Relaxed structures: CoAu3AgCd3

A uniaxial stress strained CoAu3AgCd3 along [001]. Positive strain is tensile. The atoms and the rest of the lattice relaxed, so that the only stress is the imposed one.

CoAu3AgCd3 (P4mm), -0.8% uniaxial strain along [001], spin-polarized, relaxed in PBE (VASP):
{"group": "P4mm", "cell": {"a": 4.281, "c": 7.92}, "sites": [["Ag", "1a", 0, 0, 0.491], ["Au", "1b", 0.5, 0.5, 0.4971], ["Au", "2c", 0, 0.5, 0.241], ["Cd", "1b", 0.5, 0.5, 0.0095], ["Cd", "2c", 0, 0.5, 0.7535], ["Co", "1a", 0, 0, 0.0132]]}

CoAu3AgCd3 (P4mm), -1.6% uniaxial strain along [001], spin-polarized, relaxed in PBE (VASP):
{"group": "P4mm", "cell": {"a": 4.298, "c": 7.856}, "sites": [["Ag", "1a", 0, 0, 0.491], ["Au", "1b", 0.5, 0.5, 0.497], ["Au", "2c", 0, 0.5, 0.241], ["Cd", "1b", 0.5, 0.5, 0.0096], ["Cd", "2c", 0, 0.5, 0.7534], ["Co", "1a", 0, 0, 0.0136]]}

CoAu3AgCd3 (P4mm), -2.4% uniaxial strain along [001], spin-polarized, relaxed in PBE (VASP):
{"group": "P4mm", "cell": {"a": 4.316, "c": 7.792}, "sites": [["Ag", "1a", 0, 0, 0.4909], ["Au", "1b", 0.5, 0.5, 0.4968], ["Au", "2c", 0, 0.5, 0.241], ["Cd", "1b", 0.5, 0.5, 0.0097], ["Cd", "2c", 0, 0.5, 0.7532], ["Co", "1a", 0, 0, 0.0142]]}

CoAu3AgCd3 (P4mm), -2.4% uniaxial strain along [001], other dimensions held, spin-polarized, relaxed in PBE (VASP):
{"group": "P4mm", "cell": {"a": 4.265, "c": 7.792}, "sites": [["Ag", "1a", 0, 0, 0.4924], ["Au", "1b", 0.5, 0.5, 0.4972], ["Au", "2c", 0, 0.5, 0.2411], ["Cd", "1b", 0.5, 0.5, 0.0086], ["Cd", "2c", 0, 0.5, 0.7541], ["Co", "1a", 0, 0, 0.0116]]}
